Trigonal SrHfSb2O8 from first principles

SrHfSb2O8 was modelled from SrHfV2O8 (P-3m1) by replacing V by Sb.

Method
VASP relaxed the cell in r2SCAN, with PBE PAW potentials (O, Sr_sv, Sb, Hf_pv), a 520 eV cutoff, Gaussian smearing of 0.02 eV. A copy was also relaxed with the hybrid HSE06 (VASP) and PBEsol (VASP).

Computing times, on virtual CPUs of a shared Intel Xeon server
Method | k-points | One run
r2SCAN (VASP) | 5×5×4 | 3.4 min on 1 CPU
PBEsol (VASP) | 5×5×4 | 1.8 min on 1 CPU
mTASK (VASP) | 5×5×4 | 3.6 min on 1 CPU
SCAN (VASP) | 5×5×4 | 3.2 min on 2 CPUs
LC-ωPBE (VASP) | 3×3×2 | 7.8 min on 4 CPUs
HSE06 (VASP) | 3×3×3 | 7.4 min on 16 CPUs
One run is the wall time to compute the 12-atom cell from scratch, at fixed geometry with those k-points, plus any analysis of its bands, orbitals and charges, which differs between methods. Semilocal runs correct the energies, forces and stresses of HSE06 (VASP) for a coarse k-mesh, and a single run's time leaves them out.

A machine-learned potential finds that this structure, once disturbed, distorts and gains at least 76 meV per atom. Spin-orbit coupling is left out of the properties listed below, though the crystal holds Sb. The HSE06 k-mesh is coarse, which can put its gap about 0.05 eV off.

Properties
Property | Method and value
Band gap (eV) | r2SCAN gives 3.02, HSE06 gives 4.17, PBEsol gives 2.28
Formation energy (eV/atom) | r2SCAN gives −2.260, HSE06 gives −2.110, PBEsol gives −2.091
Volume per atom (Å³) | r2SCAN gives 16.78, HSE06 gives 16.89, PBEsol gives 16.74
Bulk modulus (GPa) | r2SCAN gives 76, PBEsol gives 72

In r2SCAN the gap is nearly direct; the valence edge is mainly O p; the conduction edge is mainly O p, Sb s and O s. LC-ωPBE typically makes a semiconductor's gap 4.5 eV too wide. The hybrid LC-ωPBE in the program VASP disagrees on the band gap, giving 9.83 eV.

Stability
At 0 K, PBEsol finds it unstable, with imaginary vibration at the zone centre (down to 104i cm⁻¹).

Structure
The crystal is trigonal (P-3m1). Its primitive cell in POSCAR format:
SrHfSb2O8
1.0
5.777 0 0
-2.8885 5.003 0
0 0 6.9652
O Sb Sr Hf
8 2 1 1
Direct
0.3333 0.6667 0.9545
0.6667 0.3333 0.0455
0.1568 0.8432 0.3117
0.8432 0.1568 0.6883
0.1568 0.3136 0.3117
0.8432 0.6864 0.6883
0.6864 0.8432 0.3117
0.3136 0.1568 0.6883
0.3333 0.6667 0.22
0.6667 0.3333 0.78
0 0 0
0 0 0.5